Magnetic moments of In2Mn2Ga2O9 (Pbam)

The starting structure is that of Bi2Fe2Ga2O9 (Pbam), with Fe replaced by Mn, and Bi replaced by In.

VASP relaxed the atoms and the lattice in PBE+U, with PBE PAW potentials (O, Mn_pv, Ga_d, In_d), a 520 eV cutoff, Gaussian smearing of 0.05 eV, U = 3.9 eV on Mn d and 3×3×4 k-points along the computed cell's own vectors. r2SCAN was run once at that geometry, with no U, from the same starting spins. The spins are collinear and spin–orbit coupling is left out, so no moment has an orbital part. An atom's moment is the part within a sphere round it, so the atoms' moments needn't add up to the cell's. In a test, such moments on V to Ni lay typically 0.2 to 0.4 μB from measured ordered moments. In a test, a search of spin orders like the one below ended with antiparallel spins for three in four known antiferromagnets, and with parallel ones for seven in eight ferromagnets.

Computing times, on virtual CPUs of a shared Intel Xeon server
Method | k-points | Work | Runs | Total CPU time
PBE+U (VASP) | 3×3×4 | 1 cell of 30 atoms, relaxed | 4 | 2.9 h
r2SCAN (VASP) | 3×3×4 | 1 cell of 30 atoms, fixed geometry | 1 | 77 min
A total includes any relaxation, mostly from another method's geometry, and further runs for band edges, spin states, other properties or references, whose cells and meshes can differ.

The PBE+U formation energy is against the pure elements, each relaxed by the same method but with no U on Mn. It includes the fitted corrections of Wang et al. (2021) that the Materials Project uses: −0.687 eV for each O and −1.668 eV for each Mn. In a test on known compounds, such values lay typically 0.05 eV per atom from measured enthalpies, and over 0.18 in one case of ten. It doesn't show whether the crystal is stable against other compounds.

The crystal is orthorhombic, Pbam (No. 55), with a = 7.708 Å, b = 7.898 Å, c = 5.979 Å. These and the sites are of the conventional cell, and the computed one has 30 atoms.

Element | Site | Position | Spin moment in PBE+U (μB) | Spin moment in r2SCAN (μB)
O | 8i | 0.3444, 0.3144, 0.2421 | −0.02 | 0.02
O | 4g | 0.1318, 0.0933, 0 | −0.10 | −0.04
O | 2d | 0, 1/2, 1/2 | 0.01 | 0.02
O | 4h | 0.1146, 0.1100, 1/2 | −0.06 | −0.01
Mn | 4e | 0, 0, 0.2483 | 3.12 | 2.90
Ga | 4h | 0.3520, 0.1798, 1/2 | 0.01 | 0.02
In | 4g | 0.1367, 0.3768, 0 | 0.02 | 0.02

Net spin moment of the 30-atom cell: PBE+U gives 12.00 μB, r2SCAN gives 12.00 μB
Formation energy: PBE+U gives −1.888 eV/atom
Volume: PBE+U gives 12.13 Å³ per atom

In PBE+U the state given has parallel spins, and a gap at the computed k-points. Its spins started with sizes of 5 μB on Mn. The crystal was first relaxed from a start with parallel spins, and two other patterns of signs were then tried at that geometry. The first state is the one given. The nearest other had antiparallel spins that cancel, and lay 1 meV per atom of Mn above it. So small a difference leaves the true order open. The relaxation kept the symmetry of the atoms and their starting spins. Any distortions of under 0.02 Å were then averaged out.